Computed properties of MgCd2HgS4 (P3m1)

MgCd2HgS4 was modelled from MgCd2ZnS4 (P3m1; itself made from CdS by substitution) by replacing Zn by Hg.

Method
GPAW relaxed the cell in PBEsol, with GPAW's PBE PAW data sets, plane waves to 550 eV, Gaussian smearing of 0.02 eV. That geometry also served for the hybrid PBE0 (VASP). A copy was also relaxed with the machine-learned potential PET-OMat-S.

Computing times, on virtual CPUs of a shared server
Method | k-points | One run
PBEsol (GPAW) | 7×7×2 | 1.8 min on 2 CPUs
PBE0 (VASP) | 4×4×1 | not given
PET-OMat-S | n/a | under 1 s on 1 CPU
One run is the wall time to compute the 8-atom cell from scratch, at fixed geometry with those k-points, plus any analysis of its bands, orbitals and charges, which differs between methods.

Spin-orbit coupling is left out of the properties listed below, though the crystal holds Hg. The formation energy's elemental references include the S8 molecule.

Structure
{"space_group": "P3m1 (No. 156)", "abc_angstrom": [4.11, 4.11, 13.314], "angles": [90, 90, 120], "sites": [["Mg", "1c", 0.6667, 0.3333, 0.254], ["S", "1c", 0.6667, 0.3333, 0.5589], ["S", "1b", 0.3333, 0.6667, 0.8108], ["S", "1c", 0.6667, 0.3333, 0.0694], ["S", "1b", 0.3333, 0.6667, 0.3063], ["Hg", "1b", 0.3333, 0.6667, 0.0022], ["Cd", "1c", 0.6667, 0.3333, 0.7487], ["Cd", "1b", 0.3333, 0.6667, 0.4958]]}

Properties
Band gap (eV): PBEsol gives 0.82, PBE0 gives 2.57
Formation energy (eV/atom): PBEsol gives −0.729, PET-OMat-S gives −0.705
Volume per atom (Å³): PBEsol gives 24.35, PET-OMat-S gives 25.59
Bulk modulus (GPa): PET-OMat-S gives 53
Harmonic-mean electron mass (m_e): PBEsol gives 0.115
Harmonic-mean hole mass (m_e): PBEsol gives 0.32

In PBEsol the gap is direct; the valence edge is mainly S p and Hg d; the conduction edge is mainly S s and Hg s.

Stability
At 0 K, PET-OMat-S finds no imaginary vibration in a supercell of 32 atoms.